Relaxed structures: GeO2

Biaxial strain was applied to GeO2 in the (0001) plane. Positive strain is tensile. The atoms and the rest of the lattice relaxed, so that the only stress is the imposed one.

GeO2 (P3121), relaxed in SG4 (VASP):
{"group": "P3_121", "cell": {"a": 5.013, "c": 5.702}, "sites": [["Ge", "3a", 0, 0.4531, "2/3"], ["O", "6c", 0.0944, 0.6983, 0.4231]]}

GeO2 (P3121), -3% biaxial strain in the (0001) plane, relaxed in r2SCAN (our DFT code):
{"group": "P3_121", "cell": {"a": 4.839, "c": 5.754}, "sites": [["Ge", "3a", 0, 0.4469, "2/3"], ["O", "6c", 0.0774, 0.6882, 0.4212]]}

GeO2 (P3121), -3% biaxial strain in the (0001) plane, relaxed in PBEsol (our DFT code):
{"group": "P3_121", "cell": {"a": 4.84, "c": 5.77}, "sites": [["Ge", "3a", 0, 0.447, "2/3"], ["O", "6c", 0.0737, 0.6865, 0.4192]]}

GeO2 (P3121), -3% biaxial strain in the (0001) plane, relaxed in SG4 (VASP):
{"group": "P3_121", "cell": {"a": 4.862, "c": 5.776}, "sites": [["Ge", "3a", 0, 0.4485, "2/3"], ["O", "6c", 0.0784, 0.689, 0.4208]]}

GeO2 (P3121), -3% biaxial strain in the (0001) plane, relaxed in r2SCAN+D3(BJ) (our DFT code):
{"group": "P3_121", "cell": {"a": 4.798, "c": 5.734}, "sites": [["Ge", "3a", 0, 0.4446, "2/3"], ["O", "6c", 0.0716, 0.6852, 0.4197]]}

GeO2 (P3121), -3% biaxial strain in the (0001) plane, relaxed in HSE06 (our DFT code):
{"group": "P3_121", "cell": {"a": 4.913, "c": 5.778}, "sites": [["Ge", "3a", 0, 0.4515, "2/3"], ["O", "6c", 0.0902, 0.6951, 0.4254]]}

GeO2 (P3121), -3% biaxial strain in the (0001) plane, relaxed in LDA (SIESTA):
{"group": "P3_121", "cell": {"a": 4.659, "c": 5.734}, "sites": [["Ge", "3a", 0, 0.4386, "2/3"], ["O", "6c", 0.0443, 0.6725, 0.4121]]}

GeO2 (P3121), -1.5% biaxial strain in the (0001) plane, relaxed in r2SCAN (our DFT code):
{"group": "P3_121", "cell": {"a": 4.913, "c": 5.714}, "sites": [["Ge", "3a", 0, 0.4488, "2/3"], ["O", "6c", 0.0852, 0.6923, 0.422]]}

GeO2 (P3121), -1.5% biaxial strain in the (0001) plane, relaxed in PBEsol (our DFT code):
{"group": "P3_121", "cell": {"a": 4.915, "c": 5.731}, "sites": [["Ge", "3a", 0, 0.4489, "2/3"], ["O", "6c", 0.0816, 0.6907, 0.4199]]}

GeO2 (P3121), -1.5% biaxial strain in the (0001) plane, relaxed in SG4 (VASP):
{"group": "P3_121", "cell": {"a": 4.937, "c": 5.739}, "sites": [["Ge", "3a", 0, 0.4507, "2/3"], ["O", "6c", 0.0865, 0.6935, 0.4218]]}

GeO2 (P3121), -1.5% biaxial strain in the (0001) plane, relaxed in r2SCAN+D3(BJ) (our DFT code):
{"group": "P3_121", "cell": {"a": 4.872, "c": 5.694}, "sites": [["Ge", "3a", 0, 0.4464, "2/3"], ["O", "6c", 0.0793, 0.6892, 0.4204]]}

GeO2 (P3121), -1.5% biaxial strain in the (0001) plane, relaxed in HSE06 (our DFT code):
{"group": "P3_121", "cell": {"a": 4.989, "c": 5.738}, "sites": [["Ge", "3a", 0, 0.4536, "2/3"], ["O", "6c", 0.098, 0.6998, 0.4268]]}

GeO2 (P3121), -1.5% biaxial strain in the (0001) plane, relaxed in LDA (SIESTA):
{"group": "P3_121", "cell": {"a": 4.731, "c": 5.687}, "sites": [["Ge", "3a", 0, 0.4395, "2/3"], ["O", "6c", 0.0518, 0.6757, 0.4118]]}

GeO2 (P3121), +1.5% biaxial strain in the (0001) plane, relaxed in r2SCAN (our DFT code):
{"group": "P3_121", "cell": {"a": 5.063, "c": 5.636}, "sites": [["Ge", "3a", 0, 0.4535, "2/3"], ["O", "6c", 0.1007, 0.7016, 0.4247]]}

GeO2 (P3121), +1.5% biaxial strain in the (0001) plane, relaxed in PBEsol (our DFT code):
{"group": "P3_121", "cell": {"a": 5.065, "c": 5.653}, "sites": [["Ge", "3a", 0, 0.4536, "2/3"], ["O", "6c", 0.0971, 0.7, 0.4223]]}

GeO2 (P3121), +1.5% biaxial strain in the (0001) plane, relaxed in SG4 (VASP):
{"group": "P3_121", "cell": {"a": 5.088, "c": 5.665}, "sites": [["Ge", "3a", 0, 0.4556, "2/3"], ["O", "6c", 0.1023, 0.7033, 0.4248]]}

GeO2 (P3121), +1.5% biaxial strain in the (0001) plane, relaxed in r2SCAN+D3(BJ) (our DFT code):
{"group": "P3_121", "cell": {"a": 5.02, "c": 5.618}, "sites": [["Ge", "3a", 0, 0.4509, "2/3"], ["O", "6c", 0.0949, 0.6981, 0.4226]]}

GeO2 (P3121), +1.5% biaxial strain in the (0001) plane, relaxed in HSE06 (our DFT code):
{"group": "P3_121", "cell": {"a": 5.141, "c": 5.656}, "sites": [["Ge", "3a", 0, 0.4586, "2/3"], ["O", "6c", 0.1136, 0.7098, 0.4305]]}

GeO2 (P3121), +1.5% biaxial strain in the (0001) plane, relaxed in LDA (SIESTA):
{"group": "P3_121", "cell": {"a": 4.875, "c": 5.603}, "sites": [["Ge", "3a", 0, 0.4425, "2/3"], ["O", "6c", 0.0669, 0.6829, 0.4121]]}

GeO2 (P3121), +3% biaxial strain in the (0001) plane, relaxed in r2SCAN (our DFT code):
{"group": "P3_121", "cell": {"a": 5.138, "c": 5.597}, "sites": [["Ge", "3a", 0, 0.4562, "2/3"], ["O", "6c", 0.1085, 0.7067, 0.4265]]}

GeO2 (P3121), +3% biaxial strain in the (0001) plane, relaxed in PBEsol (our DFT code):
{"group": "P3_121", "cell": {"a": 5.14, "c": 5.614}, "sites": [["Ge", "3a", 0, 0.4562, "2/3"], ["O", "6c", 0.1048, 0.7051, 0.424]]}

GeO2 (P3121), +3% biaxial strain in the (0001) plane, relaxed in SG4 (VASP):
{"group": "P3_121", "cell": {"a": 5.163, "c": 5.626}, "sites": [["Ge", "3a", 0, 0.4583, "2/3"], ["O", "6c", 0.1101, 0.7086, 0.4268]]}

GeO2 (P3121), +3% biaxial strain in the (0001) plane, relaxed in r2SCAN+D3(BJ) (our DFT code):
{"group": "P3_121", "cell": {"a": 5.095, "c": 5.579}, "sites": [["Ge", "3a", 0, 0.4535, "2/3"], ["O", "6c", 0.1026, 0.7029, 0.4241]]}

GeO2 (P3121), +3% biaxial strain in the (0001) plane, relaxed in HSE06 (our DFT code):
{"group": "P3_121", "cell": {"a": 5.217, "c": 5.618}, "sites": [["Ge", "3a", 0, 0.4615, "2/3"], ["O", "6c", 0.1215, 0.7155, 0.433]]}

GeO2 (P3121), +3% biaxial strain in the (0001) plane, relaxed in LDA (SIESTA):
{"group": "P3_121", "cell": {"a": 4.947, "c": 5.563}, "sites": [["Ge", "3a", 0, 0.4446, "2/3"], ["O", "6c", 0.0745, 0.687, 0.4125]]}

GeO2 (P3121), +3% biaxial strain in the (0001) plane, other dimensions held, relaxed in r2SCAN (our DFT code):
{"group": "P3_121", "cell": {"a": 5.138, "c": 5.675}, "sites": [["Ge", "3a", 0, 0.4583, "2/3"], ["O", "6c", 0.1113, 0.7085, 0.4291]]}

GeO2 (P3121), +3% biaxial strain in the (0001) plane, other dimensions held, relaxed in PBEsol (our DFT code):
{"group": "P3_121", "cell": {"a": 5.14, "c": 5.692}, "sites": [["Ge", "3a", 0, 0.4584, "2/3"], ["O", "6c", 0.1077, 0.7068, 0.4266]]}

GeO2 (P3121), +3% biaxial strain in the (0001) plane, other dimensions held, relaxed in SG4 (VASP):
{"group": "P3_121", "cell": {"a": 5.163, "c": 5.702}, "sites": [["Ge", "3a", 0, 0.4604, "2/3"], ["O", "6c", 0.113, 0.7104, 0.4295]]}

GeO2 (P3121), +3% biaxial strain in the (0001) plane, other dimensions held, relaxed in r2SCAN+D3(BJ) (our DFT code):
{"group": "P3_121", "cell": {"a": 5.095, "c": 5.656}, "sites": [["Ge", "3a", 0, 0.4557, "2/3"], ["O", "6c", 0.1053, 0.7046, 0.4266]]}

GeO2 (P3121), +3% biaxial strain in the (0001) plane, other dimensions held, relaxed in HSE06 (our DFT code):
{"group": "P3_121", "cell": {"a": 5.217, "c": 5.7}, "sites": [["Ge", "3a", 0, 0.4637, "2/3"], ["O", "6c", 0.1247, 0.7178, 0.4362]]}

GeO2 (P3121), +3% biaxial strain in the (0001) plane, other dimensions held, relaxed in LDA (SIESTA):
{"group": "P3_121", "cell": {"a": 4.947, "c": 5.643}, "sites": [["Ge", "3a", 0, 0.4473, "2/3"], ["O", "6c", 0.0773, 0.6882, 0.4145]]}
